Relaxed structures: Bi3SbSeTe5

Films of Bi3SbSeTe5 with (010) faces were cut to different thicknesses. Each has the bulk's composition, and bare surfaces. Indices refer to the conventional cell of the ordered crystal (Cm). The in-plane lattice was held at the bulk's, and all atoms relaxed.

Bi3SbSeTe5 (Cm), relaxed in PBEsol (VASP):
{"group": "Cm", "cell": {"a": 20.186, "b": 4.306, "c": 7.47, "beta": 96.8}, "sites": [["Bi", "2a", 0.1028, 0, 0.6938], ["Bi", "2a", 0.4002, 0, 0.8015], ["Bi", "2a", 0.4003, 0.5, 0.3008], ["Sb", "2a", 0.1021, 0.5, 0.205], ["Se", "2a", 0.1749, 0, 0.3807], ["Te", "2a", 0.0019, 0.5, 0.4995], ["Te", "2a", 0.0054, 0, 0.0033], ["Te", "2a", 0.1878, 0.5, 0.9031], ["Te", "2a", 0.312, 0.5, 0.6039], ["Te", "2a", 0.3126, 0, 0.1083]]}

The (010) surface of Bi3SbSeTe5 (Cm), 4.3 Å film, relaxed in PBEsol (VASP):
20
Lattice="7.4694 0.002 0 -2.3955 20.0458 0 0 0 15.1552" pbc="T T F"
Te 3.757 0.067 5.627
Te -1.001 16.413 5.604
Sb 4.228 18.204 5.672
Bi 0.866 1.953 5.899
Te 5.927 3.658 5.927
Se 2.894 16.514 7.073
Te -1.174 9.891 7.4
Te 0.979 13.661 7.376
Bi 0.568 17.941 7.401
Bi 3.393 11.957 7.457
Bi 4.591 1.934 7.699
Te 2.177 3.639 7.779
Bi 1.766 7.918 7.754
Te -2.371 19.914 7.755
Se 4.091 6.492 8.082
Te 4.729 13.681 9.228
Bi -0.332 11.976 9.257
Sb 5.426 8.182 9.483
Te 2.559 10.09 9.529
Te 0.196 6.39 9.551

The (010) surface of Bi3SbSeTe5 (Cm), 6.5 Å film, relaxed in PBEsol (VASP):
30
Lattice="7.4694 0.002 0 -2.3955 20.0458 0 0 0 17.3103" pbc="T T F"
Te -1.388 15.941 5.72
Te 2.254 14.176 5.751
Bi 5.043 13.041 6.221
Te 0.33 11.115 6.357
Sb 3.432 16.858 6.406
Te 6.042 3.296 6.581
Te 0.962 19.423 6.593
Se 2.5 7.515 6.696
Bi -0.005 8.378 7.129
Bi 1.045 1.539 7.153
Bi 4.702 1.093 8.655
Te 2.679 3.478 8.655
Te 6.209 5.081 8.655
Sb 3.938 8.262 8.655
Te 3.891 11.16 8.655
Bi 1.336 12.825 8.655
Te -1.601 14.353 8.655
Se 2.687 15.711 8.655
Bi -0.11 17.495 8.655
Te 4.618 18.763 8.655
Bi 1.045 1.539 10.158
Bi -0.005 8.378 10.181
Se 2.5 7.515 10.614
Te 6.042 3.296 10.729
Te 0.962 19.423 10.717
Sb 3.432 16.858 10.904
Te 0.33 11.115 10.953
Bi 5.043 13.041 11.089
Te 2.254 14.176 11.56
Te -1.388 15.941 11.59

The (010) surface of Bi3SbSeTe5 (Cm), 8.6 Å film, relaxed in PBEsol (VASP):
40
Lattice="7.4694 0.002 0 -2.3955 20.0458 0 0 0 19.4655" pbc="T T F"
Te 6.117 3.565 5.408
Te 1.338 19.873 5.548
Bi 1.039 1.822 5.672
Sb 4.086 18.009 5.873
Te -1.227 16.083 6.049
Te 1.01 13.68 7.269
Bi 4.815 1.988 7.392
Bi 1.696 8.216 7.376
Te 6.264 10.016 7.439
Te 2.31 3.657 7.498
Se 3.959 6.624 7.522
Bi 3.498 12.107 7.507
Se 2.792 16.533 7.508
Bi 0.367 17.938 7.582
Te -2.362 19.995 7.715
Te 0.231 6.444 9.088
Sb 5.256 8.049 9.25
Te 2.574 10.1 9.443
Bi -0.178 12.094 9.375
Te 4.758 13.731 9.528
Te 5.955 3.708 9.938
Te 3.772 0.077 10.023
Bi 1.02 2.071 10.091
Sb 4.058 18.072 10.216
Te -0.967 16.467 10.377
Te -1.164 9.972 11.751
Bi 1.565 7.915 11.883
Se 2.761 16.647 11.944
Bi 4.696 2.084 11.958
Se 3.99 6.51 11.957
Te 1.113 13.68 11.968
Te 5.066 20.039 12.027
Bi 3.617 12.011 12.073
Bi 0.498 18.239 12.089
Te 2.208 3.657 12.196
Te -0.03 6.061 13.416
Sb 5.284 7.986 13.593
Bi -0.159 11.845 13.794
Te 2.536 9.85 13.918
Te 4.92 13.588 14.057
